Relaxed structures: HfNbNiGe2

In HfNbNiGe2, one Hf atom in 6 was replaced by Ti or W. All runs used one cell of 30 atoms, in which the atoms and the lattice relaxed.

HfNbNiGe2 (C2/m), relaxed in HSE06:
{"group": "C2/m", "cell": {"a": 9.62, "b": 3.907, "c": 9.437, "beta": 118.21}, "sites": [["Ge", "4i", 0.0321, 0.5, 0.3869], ["Ge", "4i", 0.153, 0.5, 0.0661], ["Hf", "4i", 0.0077, 0, 0.1791], ["Nb", "4i", 0.1876, 0, 0.602], ["Ni", "4i", 0.2126, 0.5, 0.8428]]}

Ti substituting for Hf in HfNbNiGe2 (C2/m), 1 in 6, relaxed in r2SCAN:
30
Lattice="4.8136 -5.829 0.008 -4.8136 -5.829 -0.008 4.413 0 -8.3182" pbc="T T T"
Ge 5.576 -9.729 -7.76
Ge 5.609 -5.829 -7.783
Ge 5.576 -1.929 -7.76
Ni 6.485 -7.774 -6.991
Ni 1.66 -5.829 -6.976
Ni 6.485 -3.884 -6.991
Ti -1.115 -5.829 -6.865
Hf 3.695 -7.768 -6.826
Hf 3.695 -3.89 -6.826
Ge 3.041 -9.77 -5.134
Ge 3.028 -5.829 -5.085
Ge 3.041 -1.889 -5.134
Nb 0.866 -7.767 -5.024
Nb 5.677 -5.829 -5.028
Nb 0.866 -3.891 -5.024
Nb 3.556 -7.795 -3.299
Nb -1.25 -5.829 -3.297
Nb 3.556 -3.863 -3.299
Ge 1.403 -9.72 -3.23
Ge 1.392 -5.829 -3.217
Ge 1.403 -1.938 -3.23
Hf 0.708 -7.78 -1.485
Hf 5.521 -5.829 -1.467
Hf 0.708 -3.878 -1.485
Ni -2.078 -7.78 -1.32
Ni 2.741 -5.829 -1.336
Ni -2.078 -3.878 -1.32
Ge -1.191 -9.732 -0.523
Ge -1.191 -5.829 -0.534
Ge -1.191 -1.926 -0.523

Ti substituting for Hf in HfNbNiGe2 (C2/m), 1 in 6, relaxed in PBEsol:
30
Lattice="4.7877 -5.8063 0.0133 -4.7877 -5.8063 -0.0133 4.38 0 -8.2585" pbc="T T T"
Ge 5.536 -9.692 -7.701
Ge 5.572 -5.806 -7.725
Ge 5.536 -1.921 -7.701
Ni 6.441 -7.745 -6.931
Ni 1.641 -5.806 -6.919
Ni 6.441 -3.868 -6.931
Hf 3.667 -7.737 -6.777
Ti -1.118 -5.806 -6.824
Hf 3.667 -3.875 -6.777
Ge 3.032 -9.734 -5.095
Ge 3.032 -1.879 -5.095
Nb 0.866 -7.738 -4.988
Ge 3.019 -5.806 -5.042
Nb 5.651 -5.806 -4.989
Nb 0.866 -3.875 -4.988
Nb 3.525 -7.768 -3.274
Nb -1.257 -5.806 -3.276
Nb 3.525 -3.844 -3.274
Ge 1.38 -9.683 -3.212
Ge 1.368 -5.806 -3.198
Ge 1.38 -1.93 -3.212
Hf 0.704 -7.75 -1.473
Hf 5.49 -5.806 -1.452
Hf 0.704 -3.862 -1.473
Ni -2.069 -7.748 -1.319
Ni 2.726 -5.806 -1.331
Ni -2.069 -3.864 -1.319
Ge -1.185 -9.693 -0.523
Ge -1.186 -5.806 -0.531
Ge -1.185 -1.919 -0.523

Ti substituting for Hf in HfNbNiGe2 (C2/m), 1 in 6, relaxed in HSE06:
30
Lattice="4.7994 -5.8383 0.0016 -4.7994 -5.8383 -0.0016 4.4109 0 -8.2916" pbc="T T T"
Ge 5.597 -5.838 -7.754
Ge 5.564 -9.745 -7.725
Ge 5.564 -1.931 -7.725
Ni 6.473 -7.785 -6.99
Ni 1.665 -5.838 -6.968
Ni 6.473 -3.892 -6.99
Hf 3.688 -7.78 -6.803
Ti -1.113 -5.838 -6.836
Hf 3.688 -3.897 -6.803
Ge 3.029 -9.788 -5.124
Ge 3.019 -5.838 -5.073
Ge 3.029 -1.888 -5.124
Nb 0.857 -7.769 -4.991
Nb 5.661 -5.838 -5.003
Nb 0.857 -3.908 -4.991
Nb 3.56 -7.807 -3.307
Nb -1.229 -5.838 -3.298
Nb 3.56 -3.87 -3.307
Ge 1.413 -9.735 -3.217
Ge 1.404 -5.838 -3.201
Ge 1.413 -1.941 -3.217
Hf 0.712 -7.793 -1.483
Hf 5.512 -5.838 -1.467
Hf 0.712 -3.883 -1.483
Ni -2.07 -7.793 -1.293
Ni 2.737 -5.838 -1.317
Ni -2.07 -3.883 -1.293
Ge -1.181 -9.749 -0.526
Ge -1.181 -5.838 -0.54
Ge -1.181 -1.928 -0.526

W substituting for Hf in HfNbNiGe2 (C2/m), 1 in 6, relaxed in r2SCAN:
30
Lattice="4.8417 -5.7764 0.0065 -4.8417 -5.7764 -0.0065 4.4411 0 -8.3095" pbc="T T T"
Ge 5.618 -9.633 -7.752
Ge 5.625 -5.776 -7.784
Ge 5.618 -1.919 -7.752
Ni 6.562 -7.691 -6.981
Ni 1.708 -5.776 -6.965
Ni 6.562 -3.861 -6.981
Hf 3.746 -7.699 -6.809
W -1.045 -5.776 -6.843
Hf 3.746 -3.853 -6.809
Ge 3.051 -9.684 -5.118
Ge 3.064 -5.776 -5.063
Ge 3.051 -1.869 -5.118
Nb 0.856 -7.644 -5.041
Nb 5.71 -5.776 -5.046
Nb 0.856 -3.908 -5.041
Nb 3.584 -7.729 -3.284
Nb -1.229 -5.776 -3.298
Nb 3.584 -3.823 -3.284
Ge 1.403 -9.637 -3.242
Ge 1.42 -5.776 -3.204
Ge 1.403 -1.916 -3.242
Hf 0.674 -7.718 -1.498
Hf 5.515 -5.776 -1.453
Hf 0.674 -3.835 -1.498
Ni -2.134 -7.705 -1.32
Ni 2.731 -5.776 -1.312
Ni -2.134 -3.848 -1.32
Ge -1.202 -9.638 -0.521
Ge -1.2 -5.776 -0.541
Ge -1.202 -1.914 -0.521

W substituting for Hf in HfNbNiGe2 (C2/m), 1 in 6, relaxed in PBEsol:
30
Lattice="4.8119 -5.7588 0.0121 -4.8119 -5.7588 -0.0121 4.4041 0 -8.2537" pbc="T T T"
Ge 5.573 -9.606 -7.698
Ge 5.585 -5.759 -7.729
Ge 5.573 -1.912 -7.698
Ni 6.508 -7.671 -6.923
Ni 1.687 -5.759 -6.914
Ni 6.508 -3.846 -6.923
Hf 3.712 -7.675 -6.766
W -1.055 -5.759 -6.8
Hf 3.712 -3.843 -6.766
Ge 3.038 -9.651 -5.079
Ge 3.038 -1.867 -5.079
Nb 0.854 -7.626 -5.006
Ge 3.05 -5.759 -5.025
Nb 5.682 -5.759 -5.008
Nb 0.854 -3.892 -5.006
Nb 3.55 -7.707 -3.262
Nb -1.236 -5.759 -3.279
Nb 3.55 -3.811 -3.262
Ge 1.38 -9.606 -3.224
Ge 1.394 -5.759 -3.187
Ge 1.38 -1.912 -3.224
Hf 0.672 -7.695 -1.486
Hf 0.672 -3.823 -1.486
Hf 5.483 -5.759 -1.442
Ni -2.119 -7.681 -1.321
Ni 2.717 -5.759 -1.31
Ni -2.119 -3.836 -1.321
Ge -1.195 -9.609 -0.521
Ge -1.192 -5.759 -0.541
Ge -1.195 -1.909 -0.521

W substituting for Hf in HfNbNiGe2 (C2/m), 1 in 6, relaxed in HSE06:
30
Lattice="4.8352 -5.7775 -0.0029 -4.8352 -5.7775 0.0029 4.4512 0 -8.2859" pbc="T T T"
Ge 5.633 -5.778 -7.754
Ge 5.621 -9.638 -7.72
Ge 5.621 -1.918 -7.72
Ni 6.573 -7.694 -6.981
Ni 1.724 -5.778 -6.957
Ni 6.573 -3.861 -6.981
Hf 3.756 -7.7 -6.786
W -1.03 -5.778 -6.816
Hf 3.756 -3.855 -6.786
Ge 3.049 -9.692 -5.107
Ge 3.061 -5.778 -5.05
Ge 3.049 -1.863 -5.107
Nb 0.856 -7.631 -5.013
Nb 5.697 -5.778 -5.024
Nb 0.856 -3.924 -5.013
Nb 3.594 -7.732 -3.293
Nb -1.204 -5.778 -3.296
Nb 3.594 -3.823 -3.293
Ge 1.416 -9.637 -3.233
Ge 1.441 -5.778 -3.188
Ge 1.416 -1.918 -3.233
Hf 0.67 -7.719 -1.501
Hf 5.508 -5.778 -1.462
Hf 0.67 -3.836 -1.501
Ni -2.139 -7.708 -1.29
Ni 2.728 -5.778 -1.294
Ni -2.139 -3.847 -1.29
Ge -1.196 -9.641 -0.524
Ge -1.193 -5.778 -0.549
Ge -1.196 -1.914 -0.524
